Relaxed structures: LaAg2Si2

In LaAg2Si2, one Si atom in 10 was replaced by Al, Ga or As. All runs used one cell of 25 atoms, in which the atoms and the lattice relaxed.

LaAg2Si2 (I4/mmm), relaxed in HISS:
{"group": "I4/mmm", "cell": {"a": 4.302, "c": 10.653}, "sites": [["Ag", "4d", 0, 0.5, 0.25], ["La", "2a", 0, 0, 0], ["Si", "4e", 0, 0, 0.3909]]}

LaAg2Si2 (I4/mmm), relaxed in HSE06:
{"group": "I4/mmm", "cell": {"a": 4.306, "c": 10.662}, "sites": [["Ag", "4d", 0, 0.5, 0.25], ["La", "2a", 0, 0, 0], ["Si", "4e", 0, 0, 0.3904]]}

Al substituting for Si in LaAg2Si2 (I4/mmm), 1 in 10, relaxed in r2SCAN:
{"group": "I4", "cell": {"a": 9.652, "c": 10.688}, "sites": [["Ag", "4b", 0, 0.5, 0.0507], ["Ag", "8c", 0.0986, 0.8005, 0.5514], ["Ag", "8c", 0.1014, 0.7973, 0.0478], ["Al", "2a", 0, 0, 0.1824], ["La", "2a", 0, 0, 0.8018], ["La", "8c", 0.1003, 0.3018, 0.3007], ["Si", "2a", 0, 0, 0.4096], ["Si", "8c", 0.1001, 0.3006, 0.9104], ["Si", "8c", 0.102, 0.3005, 0.6908]]}

Al substituting for Si in LaAg2Si2 (I4/mmm), 1 in 10, relaxed in PBEsol:
{"group": "I4", "cell": {"a": 9.538, "c": 10.57}, "sites": [["Ag", "4b", 0, 0.5, 0.0508], ["Ag", "8c", 0.0987, 0.8004, 0.5515], ["Ag", "8c", 0.1015, 0.7969, 0.0473], ["Al", "2a", 0, 0, 0.1819], ["La", "2a", 0, 0, 0.8015], ["La", "8c", 0.1003, 0.3021, 0.3007], ["Si", "2a", 0, 0, 0.4113], ["Si", "8c", 0.1004, 0.3007, 0.9117], ["Si", "8c", 0.1018, 0.3005, 0.6897]]}

Al substituting for Si in LaAg2Si2 (I4/mmm), 1 in 10, relaxed in HISS:
{"group": "I4", "cell": {"a": 9.617, "c": 10.739}, "sites": [["Ag", "4b", 0, 0.5, 0.0509], ["Ag", "8c", 0.0982, 0.8003, 0.5516], ["Ag", "8c", 0.1014, 0.7975, 0.0472], ["Al", "2a", 0, 0, 0.184], ["La", "2a", 0, 0, 0.8014], ["La", "8c", 0.1004, 0.3022, 0.3011], ["Si", "2a", 0, 0, 0.4083], ["Si", "8c", 0.0999, 0.3007, 0.909], ["Si", "8c", 0.1028, 0.3008, 0.6921]]}

Al substituting for Si in LaAg2Si2 (I4/mmm), 1 in 10, relaxed in HSE06:
{"group": "I4", "cell": {"a": 9.625, "c": 10.744}, "sites": [["Ag", "4b", 0, 0.5, 0.0509], ["Ag", "8c", 0.0983, 0.8004, 0.5515], ["Ag", "8c", 0.1014, 0.7975, 0.0474], ["Al", "2a", 0, 0, 0.1835], ["La", "2a", 0, 0, 0.8015], ["La", "8c", 0.1004, 0.3022, 0.301], ["Si", "2a", 0, 0, 0.4086], ["Si", "8c", 0.1, 0.3007, 0.9096], ["Si", "8c", 0.1026, 0.3007, 0.6916]]}

Ga substituting for Si in LaAg2Si2 (I4/mmm), 1 in 10, relaxed in r2SCAN:
{"group": "I4", "cell": {"a": 9.647, "c": 10.682}, "sites": [["Ag", "4b", 0, 0.5, 0.0505], ["Ag", "8c", 0.0989, 0.8001, 0.5513], ["Ag", "8c", 0.1015, 0.7972, 0.0474], ["Ga", "2a", 0, 0, 0.1866], ["La", "2a", 0, 0, 0.8013], ["La", "8c", 0.1002, 0.3011, 0.3003], ["Si", "2a", 0, 0, 0.4112], ["Si", "8c", 0.0999, 0.3004, 0.9102], ["Si", "8c", 0.1015, 0.3006, 0.6907]]}

Ga substituting for Si in LaAg2Si2 (I4/mmm), 1 in 10, relaxed in PBEsol:
{"group": "I4", "cell": {"a": 9.533, "c": 10.562}, "sites": [["Ag", "4b", 0, 0.5, 0.0506], ["Ag", "8c", 0.0991, 0.8, 0.5513], ["Ag", "8c", 0.1015, 0.7971, 0.0472], ["Ga", "2a", 0, 0, 0.186], ["La", "2a", 0, 0, 0.8011], ["La", "8c", 0.1002, 0.3013, 0.3003], ["Si", "2a", 0, 0, 0.4127], ["Si", "8c", 0.1002, 0.3005, 0.9114], ["Si", "8c", 0.1014, 0.3005, 0.6895]]}

Ga substituting for Si in LaAg2Si2 (I4/mmm), 1 in 10, relaxed in HISS:
{"group": "I4", "cell": {"a": 9.612, "c": 10.733}, "sites": [["Ag", "4b", 0, 0.5, 0.0507], ["Ag", "8c", 0.0986, 0.7999, 0.5514], ["Ag", "8c", 0.1014, 0.7975, 0.0471], ["Ga", "2a", 0, 0, 0.1879], ["La", "2a", 0, 0, 0.8011], ["La", "8c", 0.1003, 0.3016, 0.3007], ["Si", "2a", 0, 0, 0.4097], ["Si", "8c", 0.0998, 0.3006, 0.9088], ["Si", "8c", 0.1022, 0.3008, 0.692]]}

Ga substituting for Si in LaAg2Si2 (I4/mmm), 1 in 10, relaxed in HSE06:
{"group": "I4", "cell": {"a": 9.621, "c": 10.74}, "sites": [["Ag", "4b", 0, 0.5, 0.0507], ["Ag", "8c", 0.0986, 0.8, 0.5514], ["Ag", "8c", 0.1015, 0.7973, 0.047], ["Ga", "2a", 0, 0, 0.1872], ["La", "2a", 0, 0, 0.8012], ["La", "8c", 0.1003, 0.3016, 0.3006], ["Si", "2a", 0, 0, 0.4104], ["Si", "8c", 0.0999, 0.3006, 0.9094], ["Si", "8c", 0.1021, 0.3007, 0.6915]]}

As substituting for Si in LaAg2Si2 (I4/mmm), 1 in 10, relaxed in r2SCAN:
{"group": "I4", "cell": {"a": 9.665, "c": 10.678}, "sites": [["Ag", "4b", 0, 0.5, 0.0506], ["Ag", "8c", 0.1008, 0.7976, 0.5514], ["Ag", "8c", 0.1038, 0.7926, 0.0432], ["As", "2a", 0, 0, 0.1981], ["La", "2a", 0, 0, 0.7982], ["La", "8c", 0.0993, 0.2989, 0.2993], ["Si", "2a", 0, 0, 0.423], ["Si", "8c", 0.0986, 0.2999, 0.6909], ["Si", "8c", 0.1001, 0.3009, 0.9102]]}

As substituting for Si in LaAg2Si2 (I4/mmm), 1 in 10, relaxed in PBEsol:
{"group": "I4", "cell": {"a": 9.546, "c": 10.556}, "sites": [["Ag", "4b", 0, 0.5, 0.0504], ["Ag", "8c", 0.1011, 0.7975, 0.5513], ["Ag", "8c", 0.1028, 0.7946, 0.0444], ["As", "2a", 0, 0, 0.1961], ["La", "2a", 0, 0, 0.798], ["La", "8c", 0.0994, 0.299, 0.2995], ["Si", "2a", 0, 0, 0.4237], ["Si", "8c", 0.0988, 0.3, 0.6892], ["Si", "8c", 0.1, 0.3009, 0.911]]}

As substituting for Si in LaAg2Si2 (I4/mmm), 1 in 10, relaxed in HISS:
{"group": "I4", "cell": {"a": 9.635, "c": 10.701}, "sites": [["Ag", "4b", 0, 0.5, 0.0506], ["Ag", "8c", 0.1008, 0.7978, 0.5509], ["Ag", "8c", 0.1031, 0.7941, 0.0445], ["As", "2a", 0, 0, 0.1983], ["La", "2a", 0, 0, 0.7978], ["La", "8c", 0.0997, 0.2993, 0.2996], ["Si", "2a", 0, 0, 0.4206], ["Si", "8c", 0.0986, 0.2998, 0.6917], ["Si", "8c", 0.1001, 0.3008, 0.9089]]}

As substituting for Si in LaAg2Si2 (I4/mmm), 1 in 10, relaxed in HSE06:
{"group": "I4", "cell": {"a": 9.642, "c": 10.711}, "sites": [["Ag", "4b", 0, 0.5, 0.0506], ["Ag", "8c", 0.1008, 0.7977, 0.551], ["Ag", "8c", 0.103, 0.7942, 0.0443], ["As", "2a", 0, 0, 0.198], ["La", "2a", 0, 0, 0.7978], ["La", "8c", 0.0996, 0.2992, 0.2996], ["Si", "2a", 0, 0, 0.4215], ["Si", "8c", 0.0987, 0.2999, 0.6912], ["Si", "8c", 0.1001, 0.3008, 0.9093]]}
